Computed properties of ScSnGeSbSe2S3 (P3m1)

ScSnGeSbSe2S3 was derived from ScGe2SbTe5 (P3m1; itself made from Ge2Sb2Te5 by substitution) by replacing Te by Se, then replacing 50% of the Ge by Sn in an ordered pattern, then replacing 60% of the Se by S in an ordered pattern.

We optimised the atoms and lattice with plane-wave rVV10 in our DFT code, keeping the symmetry. We then ran the hybrid HSE06 (VASP) and r2SCAN (VASP) on the result.

Computing times, on virtual CPUs of a shared Intel Xeon (Granite Rapids) server
Method | k-points | One run
rVV10 (our DFT code) | 7×7×2 | 76 s on 1 CPU
r2SCAN (VASP) | 7×7×2 | not given
HSE06 (VASP) | 4×4×1 | not given
One run is the wall time to compute the 9-atom cell from scratch, at fixed geometry with those k-points, plus any analysis of its bands, orbitals and charges, which differs between methods.

The HSE06 k-mesh misses a band edge, which was reached by a step of 0.25 eV along the rVV10 bands. The formation energy's elemental references include the S8 molecule. In rVV10, the valence edge lies off the points of symmetry and was only roughly located, which at times puts the hole mass 10% or more off. The geometry comes from the rVV10 functional, which tends to make lattice constants too large, by up to about 3%.

Trigonal, P3m1 (No. 156), with a = 3.980 Å, c = 16.011 Å
Sc 1a (0, 0, 0.3275)
Sn 1b (1/3, 2/3, 0.8972)
Ge 1c (2/3, 1/3, 0.1064)
Sb 1a (0, 0, 0.6711)
S 1a (0, 0, 0.0155), 1c (2/3, 1/3, 0.7929), 1c (2/3, 1/3, 0.3981)
Se 1b (1/3, 2/3, 0.2191), 1b (1/3, 2/3, 0.5723)

Sc has 3 S at 2.56 and 3 Se at 2.88 Å; Sn has 6 S at 2.84 to 2.98 Å; Ge has 3 S at 2.72 and 3 Se at 2.92 Å.

Band gap (eV): rVV10 gives 0.61, HSE06 gives 0.91, r2SCAN gives 0.70
Formation energy (eV/atom): rVV10 gives −0.799
Volume per atom (Å³): rVV10 gives 24.40
Harmonic-mean electron mass (m_e): rVV10 gives 0.621, r2SCAN gives 0.670
Harmonic-mean hole mass (m_e): rVV10 gives 0.45, r2SCAN gives 1.06

In rVV10 the gap is indirect; the valence edge is mainly Se p and S p.

Its rVV10 energy of mixing from ScSnGeSbSe5 and ScSnGeSbS5 in the P3m1 structure is −11 meV/atom.